Relaxed structures: InAl5N6

Biaxial strain was applied to InAl5N6 in the (100) plane. Positive strain is tensile. Indices refer to the conventional cell of the ordered crystal (Cm). The atoms and the rest of the lattice relaxed, so that the only stress is the imposed one.

InAl5N6 (Cm), relaxed in revTPSS (VASP):
{"group": "Cm", "cell": {"a": 11.678, "b": 3.177, "c": 7.562, "beta": 104.84}, "sites": [["Al", "2a", 0.0527, 0.5, 0.1155], ["Al", "2a", 0.1103, 0.5, 0.7156], ["Al", "2a", 0.2219, 0, 0.4501], ["Al", "2a", 0.395, 0.5, 0.7688], ["Al", "2a", 0.448, 0.5, 0.3937], ["In", "2a", 0.276, 0, 0.054], ["N", "2a", 0.0949, 0, 0.5727], ["N", "2a", 0.1395, 0, 0.196], ["N", "2a", 0.2632, 0.5, 0.8667], ["N", "2a", 0.3191, 0.5, 0.5103], ["N", "2a", 0.4403, 0, 0.256], ["N", "2a", 0.4893, 0, 0.8506]]}

InAl5N6 (Cm), -1.2% biaxial strain in the (100) plane, relaxed in r2SCAN (VASP):
{"group": "Cm", "cell": {"a": 11.715, "b": 3.128, "c": 7.442, "beta": 104.42}, "sites": [["Al", "2a", 0.0531, 0.5, 0.1155], ["Al", "2a", 0.1102, 0.5, 0.7169], ["Al", "2a", 0.2217, 0, 0.4499], ["Al", "2a", 0.3937, 0.5, 0.7688], ["Al", "2a", 0.4487, 0.5, 0.3947], ["In", "2a", 0.2775, 0, 0.056], ["N", "2a", 0.0948, 0, 0.5721], ["N", "2a", 0.1406, 0, 0.195], ["N", "2a", 0.2621, 0.5, 0.8669], ["N", "2a", 0.3192, 0.5, 0.5096], ["N", "2a", 0.4401, 0, 0.2543], ["N", "2a", 0.4883, 0, 0.8502]]}

InAl5N6 (Cm), -1.2% biaxial strain in the (100) plane, relaxed in PBEsol (VASP):
{"group": "Cm", "cell": {"a": 11.733, "b": 3.134, "c": 7.448, "beta": 104.4}, "sites": [["Al", "2a", 0.0531, 0.5, 0.115], ["Al", "2a", 0.1103, 0.5, 0.7171], ["Al", "2a", 0.2218, 0, 0.4501], ["Al", "2a", 0.394, 0.5, 0.7691], ["Al", "2a", 0.4485, 0.5, 0.3943], ["In", "2a", 0.2773, 0, 0.0562], ["N", "2a", 0.0947, 0, 0.5719], ["N", "2a", 0.1407, 0, 0.1949], ["N", "2a", 0.2623, 0.5, 0.8679], ["N", "2a", 0.3192, 0.5, 0.5098], ["N", "2a", 0.4397, 0, 0.2536], ["N", "2a", 0.4884, 0, 0.8501]]}

InAl5N6 (Cm), +1.2% biaxial strain in the (100) plane, relaxed in r2SCAN (VASP):
{"group": "Cm", "cell": {"a": 11.548, "b": 3.204, "c": 7.623, "beta": 105.2}, "sites": [["Al", "2a", 0.0527, 0.5, 0.1165], ["Al", "2a", 0.1105, 0.5, 0.7145], ["Al", "2a", 0.2219, 0, 0.449], ["Al", "2a", 0.3949, 0.5, 0.769], ["Al", "2a", 0.4477, 0.5, 0.3933], ["In", "2a", 0.2755, 0, 0.0513], ["N", "2a", 0.0955, 0, 0.5734], ["N", "2a", 0.1398, 0, 0.1948], ["N", "2a", 0.2637, 0.5, 0.8701], ["N", "2a", 0.3188, 0.5, 0.5111], ["N", "2a", 0.4397, 0, 0.2567], ["N", "2a", 0.4893, 0, 0.8504]]}

InAl5N6 (Cm), +1.2% biaxial strain in the (100) plane, relaxed in PBEsol (VASP):
{"group": "Cm", "cell": {"a": 11.554, "b": 3.21, "c": 7.629, "beta": 105.2}, "sites": [["Al", "2a", 0.0526, 0.5, 0.1158], ["Al", "2a", 0.1106, 0.5, 0.7147], ["Al", "2a", 0.222, 0, 0.449], ["Al", "2a", 0.3952, 0.5, 0.7691], ["Al", "2a", 0.4475, 0.5, 0.3928], ["In", "2a", 0.2752, 0, 0.0515], ["N", "2a", 0.0955, 0, 0.5735], ["N", "2a", 0.1398, 0, 0.1946], ["N", "2a", 0.2641, 0.5, 0.8713], ["N", "2a", 0.3187, 0.5, 0.5112], ["N", "2a", 0.4393, 0, 0.2562], ["N", "2a", 0.4894, 0, 0.8503]]}

InAl5N6 (Cm), +2.4% biaxial strain in the (100) plane, relaxed in r2SCAN (VASP):
{"group": "Cm", "cell": {"a": 11.471, "b": 3.242, "c": 7.713, "beta": 105.64}, "sites": [["Al", "2a", 0.0525, 0.5, 0.117], ["Al", "2a", 0.1107, 0.5, 0.7136], ["Al", "2a", 0.222, 0, 0.4487], ["Al", "2a", 0.3954, 0.5, 0.7691], ["Al", "2a", 0.4472, 0.5, 0.3927], ["In", "2a", 0.2745, 0, 0.0492], ["N", "2a", 0.096, 0, 0.574], ["N", "2a", 0.1394, 0, 0.1945], ["N", "2a", 0.2646, 0.5, 0.8716], ["N", "2a", 0.3186, 0.5, 0.5116], ["N", "2a", 0.4396, 0, 0.2578], ["N", "2a", 0.4897, 0, 0.8501]]}

InAl5N6 (Cm), +2.4% biaxial strain in the (100) plane, relaxed in PBEsol (VASP):
{"group": "Cm", "cell": {"a": 11.472, "b": 3.249, "c": 7.719, "beta": 105.66}, "sites": [["Al", "2a", 0.0523, 0.5, 0.1163], ["Al", "2a", 0.1108, 0.5, 0.7137], ["Al", "2a", 0.2221, 0, 0.4486], ["Al", "2a", 0.3958, 0.5, 0.7692], ["Al", "2a", 0.447, 0.5, 0.3922], ["In", "2a", 0.2742, 0, 0.0494], ["N", "2a", 0.096, 0, 0.5742], ["N", "2a", 0.1393, 0, 0.1943], ["N", "2a", 0.265, 0.5, 0.873], ["N", "2a", 0.3184, 0.5, 0.5117], ["N", "2a", 0.4392, 0, 0.2574], ["N", "2a", 0.4898, 0, 0.8501]]}

InAl5N6 (Cm), +2.4% biaxial strain in the (100) plane, relaxed in revTPSS (VASP):
{"group": "Cm", "cell": {"a": 11.504, "b": 3.254, "c": 7.743, "beta": 105.74}, "sites": [["Al", "2a", 0.052, 0.5, 0.1166], ["Al", "2a", 0.1107, 0.5, 0.7133], ["Al", "2a", 0.222, 0, 0.4492], ["Al", "2a", 0.3963, 0.5, 0.769], ["Al", "2a", 0.4469, 0.5, 0.3923], ["In", "2a", 0.2736, 0, 0.0493], ["N", "2a", 0.0958, 0, 0.5742], ["N", "2a", 0.1384, 0, 0.1954], ["N", "2a", 0.2652, 0.5, 0.8702], ["N", "2a", 0.3185, 0.5, 0.5115], ["N", "2a", 0.4399, 0, 0.2585], ["N", "2a", 0.4904, 0, 0.8504]]}

InAl5N6 (Cm), +2.4% biaxial strain in the (100) plane, other dimensions held, relaxed in r2SCAN (VASP):
{"group": "Cm", "cell": {"a": 11.648, "b": 3.242, "c": 7.713, "beta": 105.13}, "sites": [["Al", "2a", 0.053, 0.5, 0.1169], ["Al", "2a", 0.1105, 0.5, 0.7146], ["Al", "2a", 0.2219, 0, 0.4486], ["Al", "2a", 0.3943, 0.5, 0.7691], ["Al", "2a", 0.4479, 0.5, 0.3934], ["In", "2a", 0.2759, 0, 0.0509], ["N", "2a", 0.0956, 0, 0.5733], ["N", "2a", 0.1401, 0, 0.1945], ["N", "2a", 0.2633, 0.5, 0.8706], ["N", "2a", 0.3189, 0.5, 0.5113], ["N", "2a", 0.4398, 0, 0.2567], ["N", "2a", 0.4888, 0, 0.8501]]}

InAl5N6 (Cm), +2.4% biaxial strain in the (100) plane, other dimensions held, relaxed in PBEsol (VASP):
{"group": "Cm", "cell": {"a": 11.66, "b": 3.249, "c": 7.719, "beta": 105.12}, "sites": [["Al", "2a", 0.0529, 0.5, 0.1162], ["Al", "2a", 0.1106, 0.5, 0.7148], ["Al", "2a", 0.222, 0, 0.4486], ["Al", "2a", 0.3946, 0.5, 0.7693], ["Al", "2a", 0.4477, 0.5, 0.393], ["In", "2a", 0.2757, 0, 0.0511], ["N", "2a", 0.0956, 0, 0.5734], ["N", "2a", 0.1401, 0, 0.1943], ["N", "2a", 0.2636, 0.5, 0.8717], ["N", "2a", 0.3187, 0.5, 0.5114], ["N", "2a", 0.4395, 0, 0.2562], ["N", "2a", 0.4889, 0, 0.8501]]}
